Relaxed structures: BiSbTe3

A uniaxial stress strained BiSbTe3 along [1-100]. Positive strain is tensile. The atoms and the rest of the lattice relaxed, so that the only stress is the imposed one.

BiSbTe3 (R3m), -0.75% uniaxial strain along [1-100], relaxed in PBE+D3(BJ) (VASP):
{"group": "Cm", "cell": {"a": 7.444, "b": 4.339, "c": 10.335, "beta": 103.61}, "sites": [["Bi", "2a", 0.3994, 0, 0.1981], ["Sb", "2a", 0.1002, 0.5, 0.8006], ["Te", "2a", 0.211, 0, 0.6326], ["Te", "2a", 0.2917, 0.5, 0.3751], ["Te", "2a", 0.4978, 0.5, 0.9935]]}

BiSbTe3 (R3m), +0.75% uniaxial strain along [1-100], relaxed in PBE+D3(BJ) (VASP):
{"group": "Cm", "cell": {"a": 7.557, "b": 4.323, "c": 10.307, "beta": 104.41}, "sites": [["Bi", "2a", 0.1006, 0.5, 0.8017], ["Sb", "2a", 0.3998, 0, 0.1996], ["Te", "2a", 0.0022, 0, 0.0064], ["Te", "2a", 0.2082, 0, 0.6247], ["Te", "2a", 0.2892, 0.5, 0.3675]]}

BiSbTe3 (R3m), +1.5% uniaxial strain along [1-100], relaxed in PBE+D3(BJ) (VASP):
{"group": "Cm", "cell": {"a": 7.613, "b": 4.315, "c": 10.292, "beta": 104.81}, "sites": [["Bi", "2a", 0.1004, 0.5, 0.8015], ["Sb", "2a", 0.3999, 0, 0.1998], ["Te", "2a", 0.0021, 0, 0.0064], ["Te", "2a", 0.2081, 0, 0.6245], ["Te", "2a", 0.2894, 0.5, 0.3677]]}

BiSbTe3 (R3m), +1.5% uniaxial strain along [1-100], other dimensions held, relaxed in PBE+D3(BJ) (VASP):
{"group": "Cm", "cell": {"a": 7.613, "b": 4.33, "c": 10.33, "beta": 104.22}, "sites": [["Bi", "2a", 0.3984, 0, 0.1978], ["Sb", "2a", 0.1016, 0.5, 0.8009], ["Te", "2a", 0.2134, 0, 0.634], ["Te", "2a", 0.2889, 0.5, 0.3737], ["Te", "2a", 0.4977, 0.5, 0.9937]]}
